Relaxed structures: La4RhAg2In

Biaxial strain was applied to La4RhAg2In in the (0001) plane. Positive strain is tensile. Indices refer to the conventional cell of the ordered crystal (R-3m). The atoms and the rest of the lattice relaxed, so that the only stress is the imposed one.

La4RhAg2In (R-3m), relaxed in PBEsol (VASP):
{"group": "R-3m", "cell": {"a": 5.297, "c": 25.508}, "sites": [["Ag", "6c", 0, 0, 0.2354], ["In", "3b", 0, 0, 0.5], ["La", "6c", 0, 0, 0.111], ["La", "6c", 0, 0, 0.366], ["Rh", "3a", 0, 0, 0]]}

La4RhAg2In (R-3m), +1% biaxial strain in the (0001) plane, relaxed in r2SCAN (VASP):
{"group": "R-3m", "cell": {"a": 5.443, "c": 25.638}, "sites": [["Ag", "6c", 0, 0, 0.236], ["In", "3b", 0, 0, 0.5], ["La", "6c", 0, 0, 0.1106], ["La", "6c", 0, 0, 0.3663], ["Rh", "3a", 0, 0, 0]]}

La4RhAg2In (R-3m), +1% biaxial strain in the (0001) plane, relaxed in PBEsol (VASP):
{"group": "R-3m", "cell": {"a": 5.351, "c": 25.313}, "sites": [["Ag", "6c", 0, 0, 0.2357], ["In", "3b", 0, 0, 0.5], ["La", "6c", 0, 0, 0.1109], ["La", "6c", 0, 0, 0.3657], ["Rh", "3a", 0, 0, 0]]}

La4RhAg2In (R-3m), +2% biaxial strain in the (0001) plane, relaxed in r2SCAN (VASP):
{"group": "R-3m", "cell": {"a": 5.497, "c": 25.45}, "sites": [["Ag", "6c", 0, 0, 0.2362], ["In", "3b", 0, 0, 0.5], ["La", "6c", 0, 0, 0.1103], ["La", "6c", 0, 0, 0.366], ["Rh", "3a", 0, 0, 0]]}

La4RhAg2In (R-3m), +2% biaxial strain in the (0001) plane, relaxed in PBEsol (VASP):
{"group": "R-3m", "cell": {"a": 5.404, "c": 25.131}, "sites": [["Ag", "6c", 0, 0, 0.2358], ["In", "3b", 0, 0, 0.5], ["La", "6c", 0, 0, 0.1107], ["La", "6c", 0, 0, 0.3653], ["Rh", "3a", 0, 0, 0]]}

La4RhAg2In (R-3m), +3% biaxial strain in the (0001) plane, relaxed in r2SCAN (VASP):
{"group": "R-3m", "cell": {"a": 5.551, "c": 25.276}, "sites": [["Ag", "6c", 0, 0, 0.2363], ["In", "3b", 0, 0, 0.5], ["La", "6c", 0, 0, 0.1099], ["La", "6c", 0, 0, 0.3656], ["Rh", "3a", 0, 0, 0]]}

La4RhAg2In (R-3m), +3% biaxial strain in the (0001) plane, relaxed in PBEsol (VASP):
{"group": "R-3m", "cell": {"a": 5.457, "c": 24.959}, "sites": [["Ag", "6c", 0, 0, 0.2359], ["In", "3b", 0, 0, 0.5], ["La", "6c", 0, 0, 0.1105], ["La", "6c", 0, 0, 0.3648], ["Rh", "3a", 0, 0, 0]]}

La4RhAg2In (R-3m), +3% biaxial strain in the (0001) plane, other dimensions held, relaxed in r2SCAN (VASP):
{"group": "R-3m", "cell": {"a": 5.551, "c": 25.84}, "sites": [["Ag", "6c", 0, 0, 0.2363], ["In", "3b", 0, 0, 0.5], ["La", "6c", 0, 0, 0.1098], ["La", "6c", 0, 0, 0.366], ["Rh", "3a", 0, 0, 0]]}

La4RhAg2In (R-3m), +3% biaxial strain in the (0001) plane, other dimensions held, relaxed in PBEsol (VASP):
{"group": "R-3m", "cell": {"a": 5.457, "c": 25.507}, "sites": [["Ag", "6c", 0, 0, 0.2358], ["In", "3b", 0, 0, 0.5], ["La", "6c", 0, 0, 0.1103], ["La", "6c", 0, 0, 0.3654], ["Rh", "3a", 0, 0, 0]]}
